Computed properties of W2Co3Ni3 (R32)

The starting structure is a calculated one from the Alexandria database (agm005577469).

Method
Structure relaxed by r2SCAN in the program VASP. Also run on that structure: MVS (VASP). Relaxed separately: PBEsol (VASP) and the machine-learned potential MACE-MPA-0.

Computing times, on virtual CPUs of a shared AMD EPYC server
Method | k-points | One run
r2SCAN (VASP) | 8×8×8 | not given
r2SCAN (GPAW) | 8×8×8 | 11 min on 8 CPUs
PBEsol (VASP) | 8×8×8 | not given
MVS (VASP) | 8×8×8 | not given
SCAN (VASP) | 8×8×8 | not given
MACE-MPA-0 | n/a | under 1 s on 1 CPU
One run is the wall time to compute the 8-atom cell from scratch, at fixed geometry with those k-points, plus any analysis of its bands, orbitals and charges, which differs between methods.

The properties listed below are for a state with no moment on Co or Ni. MVS is the meta-GGA “made very simple”, a forerunner of SCAN. The density of states is a broadened average over interpolated bands, and can be 20% or more from the value at the Fermi level itself.

Structure
{"space_group": "R32 (No. 155, hexagonal axes)", "abc_angstrom": [6.701, 6.701, 7.187], "angles": [90, 90, 120], "sites": [["Co", "9d", 0, 0.299, 0], ["Ni", "9e", 0, 0.7544, 0.5], ["W", "6c", 0, 0, 0.2168]]}

Properties
Formation energy (eV/atom): r2SCAN gives 0.107, PBEsol gives −0.047, MACE-MPA-0 gives −0.011
Volume per atom (Å³): r2SCAN gives 11.64, PBEsol gives 11.53, MACE-MPA-0 gives 12.06
Bulk modulus (GPa): MACE-MPA-0 gives 273
Density of states at E_F (states/eV per atom): r2SCAN gives 0.66, PBEsol gives 0.74, MVS gives 0.73

It has no band gap in r2SCAN, and the states at the Fermi level are mainly Co d and Ni d.

Stability
At 0 K, MACE-MPA-0 finds no imaginary vibration in a supercell of 64 atoms. In r2SCAN it is unstable against its elements.